Relaxed structures: CsCuO2

The amount of Zn in CsCuO2 was varied, by putting it in place of one Cu atom in cells of 32 and 16 atoms. In each cell the atoms and the lattice relaxed.

CsCuO2 (Cmcm), relaxed in PBEsol+U (SIESTA):
{"group": "Cmcm", "cell": {"a": 5.091, "b": 11.989, "c": 5.458}, "sites": [["Cs", "4c", 0, 0.3143, 0.25], ["Cu", "4c", 0, 0.0026, 0.25], ["O", "8f", 0, 0.1026, 0.5045]]}

Zn substituting for Cu in CsCuO2 (Cmcm), 12.5% Zn, spin-polarized, relaxed in PBEsol (VASP):
32
Lattice="-6.5667 -0.022 -5.4858 4.4633 4.8168 -5.4858 4.2073 -9.5905 -0.0004" pbc="T T T"
Cu 2.118 -4.788 -9.553
Cu 0.03 0.012 -9.615
O -1.107 -0.485 -8.273
O 0.99 -5.283 -8.206
O 3.218 -4.306 -8.177
O 1.121 0.489 -8.229
Cs -3.439 -1.514 -6.866
Cs 3.109 -1.496 -6.858
Cu -0.016 -0.009 -6.887
Cs 0.99 3.293 -6.857
Cs -1.339 -6.301 -6.849
Cu 2.086 -4.802 -6.828
O -3.343 -4.325 -5.515
O 3.223 -4.302 -5.486
O -1.113 -0.49 -5.509
O 5.462 -0.465 -5.473
O 1.114 0.488 -5.538
O -1.245 -9.127 -5.442
O 0.997 -5.282 -5.442
O 7.517 -5.274 -5.381
Cu 0.015 0.006 -4.162
Cs 1.103 -8.089 -4.108
Cu 2.133 -4.782 -4.1
Cs -0.999 -3.303 -4.13
Cs 5.564 -3.272 -4.099
Cs 3.466 1.516 -4.121
O 0.998 -5.279 -2.756
O -1.149 -0.51 -2.848
O 1.111 0.491 -2.788
O 3.224 -4.304 -2.714
Cu 2.089 -4.802 -1.372
Zn -0.059 -0.026 -1.371

Zn substituting for Cu in CsCuO2 (Cmcm), 12.5% Zn, spin-polarized, relaxed in PBEsol+U (SIESTA):
32
Lattice="-6.5261 -0.0998 -5.4897 4.4931 4.7342 -5.4897 4.0675 -9.2718 -0.0016" pbc="T T T"
Cu 2.057 -4.627 -9.565
Cu 0.036 0.016 -9.621
O -1.121 -0.491 -8.281
O 0.907 -5.132 -8.22
O 3.162 -4.143 -8.183
O 1.133 0.497 -8.23
Cs -1.409 -6.149 -6.855
Cs -3.443 -1.51 -6.871
Cs 3.076 -1.416 -6.863
Cu -0.024 -0.011 -6.889
Cs 1.03 3.215 -6.862
Cu 2.01 -4.647 -6.837
O -1.332 -8.881 -5.455
O -3.359 -4.236 -5.523
O 3.167 -4.14 -5.496
O -1.127 -0.495 -5.506
O 5.409 -0.393 -5.473
O 1.128 0.494 -5.543
O 0.914 -5.13 -5.445
O 7.399 -5.042 -5.387
Cu 0.023 0.009 -4.161
Cs 0.998 -7.853 -4.113
Cu 2.071 -4.622 -4.106
Cs -1.034 -3.222 -4.132
Cs 5.49 -3.117 -4.105
Cs 3.459 1.514 -4.123
O 0.915 -5.126 -2.763
O -1.157 -0.514 -2.849
O 1.125 0.496 -2.781
O 3.169 -4.141 -2.714
Cu 2.013 -4.645 -1.373
Zn -0.066 -0.029 -1.373

Zn substituting for Cu in CsCuO2 (Cmcm), 25% Zn, spin-polarized, relaxed in PBEsol (VASP):
16
Lattice="-4.4954 -4.817 0 2.0928 -4.7712 5.5211 -2.0928 4.7712 5.5211" pbc="T T T"
Cu -4.473 -4.808 1.414
O -3.375 -4.326 2.793
O -1.108 -0.487 2.76
Cs -1.364 -6.278 4.141
Cs -3.443 -1.519 4.141
Cu -0.013 -0.005 4.141
O -3.375 -4.326 5.488
O -1.108 -0.487 5.522
O 0.951 -5.274 5.618
O -5.469 0.448 5.56
Cu -4.473 -4.808 6.868
Cs -1.026 -3.295 6.89
Cs -3.119 1.477 6.913
O -3.376 -4.323 8.243
O -1.142 -0.503 8.184
Zn -0.049 -0.023 9.662

Zn substituting for Cu in CsCuO2 (Cmcm), 25% Zn, spin-polarized, relaxed in PBEsol+U (SIESTA):
16
Lattice="-4.5207 -4.7291 0 2.0182 -4.6035 5.5216 -2.0182 4.6035 5.5216" pbc="T T T"
Cu -4.491 -4.716 1.412
O -3.386 -4.232 2.797
O -1.122 -0.492 2.755
Cs -1.43 -6.116 4.141
Cs -3.443 -1.511 4.141
Cu -0.021 -0.008 4.141
O -3.386 -4.232 5.485
O -1.122 -0.492 5.528
O 0.87 -5.112 5.618
O -5.407 0.375 5.551
Cu -4.491 -4.716 6.871
Cs -1.061 -3.211 6.89
Cs -3.08 1.393 6.914
O -1.149 -0.509 8.186
O -3.389 -4.228 8.252
Zn -0.057 -0.026 9.663
